Relaxed structures: Mo2IrNi

In Mo2IrNi, every Ir atom was replaced by Cu or Ru. Each began in the structure of Mo2IrNi, and the atoms and the lattice relaxed within its symmetry.

Mo2IrNi (Pmm2), relaxed in PBEsol (our DFT code):
{"group": "Pmm2", "cell": {"a": 2.702, "b": 4.308, "c": 4.723}, "sites": [["Ir", "1d", 0.5, 0.5, 0.8256], ["Mo", "1a", 0, 0, 0.9994], ["Mo", "1b", 0, 0.5, 0.3427], ["Ni", "1c", 0.5, 0, 0.4929]]}

Mo2IrNi (Pmm2), relaxed in optB86b-vdW (VASP):
{"group": "Pmm2", "cell": {"a": 2.72, "b": 4.333, "c": 4.753}, "sites": [["Ir", "1d", 0.5, 0.5, 0.8257], ["Mo", "1a", 0, 0, 0.9997], ["Mo", "1b", 0, 0.5, 0.3427], ["Ni", "1c", 0.5, 0, 0.4925]]}

Mo2IrNi (Pmm2), relaxed in r2SCAN+SOC (our DFT code):
{"group": "Pmm2", "cell": {"a": 2.714, "b": 4.325, "c": 4.75}, "sites": [["Ir", "1d", 0.5, 0.5, 0.8251], ["Mo", "1a", 0, 0, 0.9997], ["Mo", "1b", 0, 0.5, 0.3427], ["Ni", "1c", 0.5, 0, 0.4931]]}

Mo2IrNi (Pmm2), relaxed in OFR2 (VASP):
{"group": "Pmm2", "cell": {"a": 2.707, "b": 4.314, "c": 4.736}, "sites": [["Ir", "1d", 0.5, 0.5, 0.8253], ["Mo", "1a", 0, 0, 0.9998], ["Mo", "1b", 0, 0.5, 0.3428], ["Ni", "1c", 0.5, 0, 0.4928]]}

Mo2IrNi (Pmm2), relaxed in HSE06 (our DFT code):
{"group": "Pmm2", "cell": {"a": 2.697, "b": 4.303, "c": 4.734}, "sites": [["Ir", "1d", 0.5, 0.5, 0.8251], ["Mo", "1a", 0, 0, 0.9984], ["Mo", "1b", 0, 0.5, 0.3436], ["Ni", "1c", 0.5, 0, 0.4935]]}

Mo2IrNi (Pmm2), relaxed in HISS (our DFT code):
{"group": "Pmm2", "cell": {"a": 2.686, "b": 4.288, "c": 4.72}, "sites": [["Ir", "1d", 0.5, 0.5, 0.8249], ["Mo", "1a", 0, 0, 0.9979], ["Mo", "1b", 0, 0.5, 0.3437], ["Ni", "1c", 0.5, 0, 0.4942]]}

Mo2CuNi (Pmm2), relaxed in PBEsol (our DFT code):
{"group": "Pmm2", "cell": {"a": 2.598, "b": 4.29, "c": 4.673}, "sites": [["Cu", "1d", 0.5, 0.5, 0.8157], ["Mo", "1a", 0, 0, 0.0002], ["Mo", "1b", 0, 0.5, 0.3301], ["Ni", "1c", 0.5, 0, 0.5146]]}

Mo2CuNi (Pmm2), relaxed in optB86b-vdW (VASP):
{"group": "Pmm2", "cell": {"a": 2.617, "b": 4.318, "c": 4.706}, "sites": [["Cu", "1d", 0.5, 0.5, 0.8148], ["Mo", "1a", 0, 0, 0.0017], ["Mo", "1b", 0, 0.5, 0.3286], ["Ni", "1c", 0.5, 0, 0.5155]]}

Mo2CuNi (Pmm2), relaxed in r2SCAN+SOC (our DFT code):
{"group": "Pmm2", "cell": {"a": 2.609, "b": 4.309, "c": 4.709}, "sites": [["Cu", "1d", 0.5, 0.5, 0.8134], ["Mo", "1a", 0, 0, 0.0018], ["Mo", "1b", 0, 0.5, 0.3281], ["Ni", "1c", 0.5, 0, 0.5173]]}

Mo2CuNi (Pmm2), relaxed in OFR2 (VASP):
{"group": "Pmm2", "cell": {"a": 2.604, "b": 4.296, "c": 4.686}, "sites": [["Cu", "1d", 0.5, 0.5, 0.8143], ["Mo", "1a", 0, 0, 0.0011], ["Mo", "1b", 0, 0.5, 0.329], ["Ni", "1c", 0.5, 0, 0.5162]]}

Mo2CuNi (Pmm2), relaxed in HSE06 (our DFT code):
{"group": "Pmm2", "cell": {"a": 2.598, "b": 4.295, "c": 4.713}, "sites": [["Cu", "1d", 0.5, 0.5, 0.813], ["Mo", "1a", 0, 0, 0.0033], ["Mo", "1b", 0, 0.5, 0.3268], ["Ni", "1c", 0.5, 0, 0.5175]]}

Mo2CuNi (Pmm2), relaxed in HISS (our DFT code):
{"group": "Pmm2", "cell": {"a": 2.593, "b": 4.273, "c": 4.706}, "sites": [["Cu", "1d", 0.5, 0.5, 0.8117], ["Mo", "1a", 0, 0, 0.0043], ["Mo", "1b", 0, 0.5, 0.3254], ["Ni", "1c", 0.5, 0, 0.5192]]}

Mo2RuNi (Pmm2), relaxed in r2SCAN (our DFT code):
{"group": "Pmm2", "cell": {"a": 2.734, "b": 4.311, "c": 4.684}, "sites": [["Mo", "1a", 0, 0, 0.995], ["Mo", "1b", 0, 0.5, 0.3465], ["Ni", "1c", 0.5, 0, 0.4892], ["Ru", "1d", 0.5, 0.5, 0.8299]]}

Mo2RuNi (Pmm2), relaxed in PBEsol (our DFT code):
{"group": "Pmm2", "cell": {"a": 2.72, "b": 4.292, "c": 4.658}, "sites": [["Mo", "1a", 0, 0, 0.9947], ["Mo", "1b", 0, 0.5, 0.3462], ["Ni", "1c", 0.5, 0, 0.4894], ["Ru", "1d", 0.5, 0.5, 0.8304]]}

Mo2RuNi (Pmm2), relaxed in optB86b-vdW (VASP):
{"group": "Pmm2", "cell": {"a": 2.739, "b": 4.315, "c": 4.683}, "sites": [["Mo", "1a", 0, 0, 0.9947], ["Mo", "1b", 0, 0.5, 0.3464], ["Ni", "1c", 0.5, 0, 0.4892], ["Ru", "1d", 0.5, 0.5, 0.8304]]}

Mo2RuNi (Pmm2), relaxed in r2SCAN+SOC (our DFT code):
{"group": "Pmm2", "cell": {"a": 2.734, "b": 4.312, "c": 4.685}, "sites": [["Mo", "1a", 0, 0, 0.995], ["Mo", "1b", 0, 0.5, 0.3465], ["Ni", "1c", 0.5, 0, 0.4892], ["Ru", "1d", 0.5, 0.5, 0.8299]]}

Mo2RuNi (Pmm2), relaxed in OFR2 (VASP):
{"group": "Pmm2", "cell": {"a": 2.727, "b": 4.299, "c": 4.668}, "sites": [["Mo", "1a", 0, 0, 0.9949], ["Mo", "1b", 0, 0.5, 0.3465], ["Ni", "1c", 0.5, 0, 0.4892], ["Ru", "1d", 0.5, 0.5, 0.83]]}

Mo2RuNi (Pmm2), relaxed in HSE06 (our DFT code):
{"group": "Pmm2", "cell": {"a": 2.748, "b": 4.27, "c": 4.634}, "sites": [["Mo", "1a", 0, 0, 0.9903], ["Mo", "1b", 0, 0.5, 0.3493], ["Ni", "1c", 0.5, 0, 0.4878], ["Ru", "1d", 0.5, 0.5, 0.8331]]}

Mo2RuNi (Pmm2), relaxed in HISS (our DFT code):
{"group": "Pmm2", "cell": {"a": 2.749, "b": 4.254, "c": 4.604}, "sites": [["Mo", "1a", 0, 0, 0.9884], ["Mo", "1b", 0, 0.5, 0.3508], ["Ni", "1c", 0.5, 0, 0.4879], ["Ru", "1d", 0.5, 0.5, 0.8335]]}

Mo2CuNi (Pmm2), held on the lattice of Mo2IrNi, relaxed in r2SCAN (our DFT code):
{"group": "Pmm2", "cell": {"a": 2.713, "b": 4.325, "c": 4.752}, "sites": [["Cu", "1d", 0.5, 0.5, 0.8139], ["Mo", "1a", 0, 0, 0.0023], ["Mo", "1b", 0, 0.5, 0.3278], ["Ni", "1c", 0.5, 0, 0.5167]]}

Mo2CuNi (Pmm2), held on the lattice of Mo2IrNi, relaxed in PBEsol (our DFT code):
{"group": "Pmm2", "cell": {"a": 2.702, "b": 4.308, "c": 4.723}, "sites": [["Cu", "1d", 0.5, 0.5, 0.8161], ["Mo", "1a", 0, 0, 0.0006], ["Mo", "1b", 0, 0.5, 0.3297], ["Ni", "1c", 0.5, 0, 0.5141]]}

Mo2CuNi (Pmm2), held on the lattice of Mo2IrNi, relaxed in optB86b-vdW (VASP):
{"group": "Pmm2", "cell": {"a": 2.72, "b": 4.333, "c": 4.753}, "sites": [["Cu", "1d", 0.5, 0.5, 0.8152], ["Mo", "1a", 0, 0, 0.0022], ["Mo", "1b", 0, 0.5, 0.3283], ["Ni", "1c", 0.5, 0, 0.5149]]}

Mo2CuNi (Pmm2), held on the lattice of Mo2IrNi, relaxed in r2SCAN+SOC (our DFT code):
{"group": "Pmm2", "cell": {"a": 2.714, "b": 4.325, "c": 4.75}, "sites": [["Cu", "1d", 0.5, 0.5, 0.814], ["Mo", "1a", 0, 0, 0.0022], ["Mo", "1b", 0, 0.5, 0.3279], ["Ni", "1c", 0.5, 0, 0.5166]]}

Mo2CuNi (Pmm2), held on the lattice of Mo2IrNi, relaxed in OFR2 (VASP):
{"group": "Pmm2", "cell": {"a": 2.707, "b": 4.314, "c": 4.736}, "sites": [["Cu", "1d", 0.5, 0.5, 0.8147], ["Mo", "1a", 0, 0, 0.0016], ["Mo", "1b", 0, 0.5, 0.3285], ["Ni", "1c", 0.5, 0, 0.5158]]}

Mo2CuNi (Pmm2), held on the lattice of Mo2IrNi, relaxed in HSE06 (our DFT code):
{"group": "Pmm2", "cell": {"a": 2.697, "b": 4.303, "c": 4.734}, "sites": [["Cu", "1d", 0.5, 0.5, 0.8137], ["Mo", "1a", 0, 0, 0.0037], ["Mo", "1b", 0, 0.5, 0.3262], ["Ni", "1c", 0.5, 0, 0.517]]}

Mo2CuNi (Pmm2), held on the lattice of Mo2IrNi, relaxed in HISS (our DFT code):
{"group": "Pmm2", "cell": {"a": 2.686, "b": 4.288, "c": 4.72}, "sites": [["Cu", "1d", 0.5, 0.5, 0.8121], ["Mo", "1a", 0, 0, 0.0052], ["Mo", "1b", 0, 0.5, 0.3244], ["Ni", "1c", 0.5, 0, 0.5189]]}
